Relaxed structures: CdHg2Zn2Se5

The Zn and Cd atoms of CdHg2Zn2Se5 were arranged in different patterns on the sites that they share. All patterns used one cell of 20 atoms with 6 of these sites, and the atoms and the lattice relaxed.

CdHg2Zn2Se5 (R3m), R3m order with 0% unlike pairs, relaxed in r2SCAN (VASP):
{"group": "R3m", "cell": {"a": 4.21, "c": 52.081}, "sites": [["Cd", "3a", 0, 0, 0.9997], ["Hg", "3a", 0, 0, 0.4029], ["Hg", "3a", 0, 0, 0.5952], ["Se", "3a", 0, 0, 0.1502], ["Se", "3a", 0, 0, 0.3521], ["Se", "3a", 0, 0, 0.5443], ["Se", "3a", 0, 0, 0.7563], ["Se", "3a", 0, 0, 0.949], ["Zn", "3a", 0, 0, 0.1973], ["Zn", "3a", 0, 0, 0.8032]]}

CdHg2Zn2Se5 (R3m), R3m order with 0% unlike pairs, relaxed in PBEsol (VASP):
{"group": "R3m", "cell": {"a": 4.187, "c": 51.683}, "sites": [["Cd", "3a", 0, 0, 0.9997], ["Hg", "3a", 0, 0, 0.4029], ["Hg", "3a", 0, 0, 0.5954], ["Se", "3a", 0, 0, 0.15], ["Se", "3a", 0, 0, 0.3521], ["Se", "3a", 0, 0, 0.5444], ["Se", "3a", 0, 0, 0.756], ["Se", "3a", 0, 0, 0.949], ["Zn", "3a", 0, 0, 0.1974], ["Zn", "3a", 0, 0, 0.8031]]}

CdHg2Zn2Se5 (R3m), R3m order with 25% unlike pairs, relaxed in r2SCAN (VASP):
{"group": "R3m", "cell": {"a": 4.209, "c": 52.075}, "sites": [["Cd", "3a", 0, 0, 0.1984], ["Hg", "3a", 0, 0, 0.4011], ["Hg", "3a", 0, 0, 0.6029], ["Se", "3a", 0, 0, 0.0475], ["Se", "3a", 0, 0, 0.249], ["Se", "3a", 0, 0, 0.452], ["Se", "3a", 0, 0, 0.6538], ["Se", "3a", 0, 0, 0.8459], ["Zn", "3a", 0, 0, 0.0006], ["Zn", "3a", 0, 0, 0.799]]}

CdHg2Zn2Se5 (R3m), R3m order with 25% unlike pairs, relaxed in PBEsol (VASP):
{"group": "R3m", "cell": {"a": 4.187, "c": 51.654}, "sites": [["Cd", "3a", 0, 0, 0.8016], ["Hg", "3a", 0, 0, 0.3973], ["Hg", "3a", 0, 0, 0.599], ["Se", "3a", 0, 0, 0.154], ["Se", "3a", 0, 0, 0.3463], ["Se", "3a", 0, 0, 0.548], ["Se", "3a", 0, 0, 0.7509], ["Se", "3a", 0, 0, 0.9524], ["Zn", "3a", 0, 0, 0.2011], ["Zn", "3a", 0, 0, 0.9995]]}

CdHg2Zn2Se5 (R3m), R3m order with 12% unlike pairs, relaxed in r2SCAN (VASP):
{"group": "R3m", "cell": {"a": 4.209, "c": 104.171}, "sites": [["Cd", "3a", 0, 0, 0.4022], ["Cd", "3a", 0, 0, 0.9985], ["Hg", "3a", 0, 0, 0.1999], ["Hg", "3a", 0, 0, 0.2962], ["Hg", "3a", 0, 0, 0.7], ["Hg", "3a", 0, 0, 0.8008], ["Se", "3a", 0, 0, 0.0784], ["Se", "3a", 0, 0, 0.1745], ["Se", "3a", 0, 0, 0.2708], ["Se", "3a", 0, 0, 0.3769], ["Se", "3a", 0, 0, 0.4776], ["Se", "3a", 0, 0, 0.5737], ["Se", "3a", 0, 0, 0.6747], ["Se", "3a", 0, 0, 0.7753], ["Se", "3a", 0, 0, 0.8768], ["Se", "3a", 0, 0, 0.9732], ["Zn", "3a", 0, 0, 0.1019], ["Zn", "3a", 0, 0, 0.5011], ["Zn", "3a", 0, 0, 0.5973], ["Zn", "3a", 0, 0, 0.9002]]}

CdHg2Zn2Se5 (R3m), R3m order with 12% unlike pairs, relaxed in PBEsol (VASP):
{"group": "R3m", "cell": {"a": 4.187, "c": 103.319}, "sites": [["Cd", "3a", 0, 0, 0.0015], ["Cd", "3a", 0, 0, 0.5978], ["Hg", "3a", 0, 0, 0.1991], ["Hg", "3a", 0, 0, 0.2999], ["Hg", "3a", 0, 0, 0.7037], ["Hg", "3a", 0, 0, 0.8], ["Se", "3a", 0, 0, 0.0269], ["Se", "3a", 0, 0, 0.1233], ["Se", "3a", 0, 0, 0.2246], ["Se", "3a", 0, 0, 0.3253], ["Se", "3a", 0, 0, 0.4263], ["Se", "3a", 0, 0, 0.5224], ["Se", "3a", 0, 0, 0.6232], ["Se", "3a", 0, 0, 0.7292], ["Se", "3a", 0, 0, 0.8255], ["Se", "3a", 0, 0, 0.9217], ["Zn", "3a", 0, 0, 0.0998], ["Zn", "3a", 0, 0, 0.4027], ["Zn", "3a", 0, 0, 0.4989], ["Zn", "3a", 0, 0, 0.898]]}
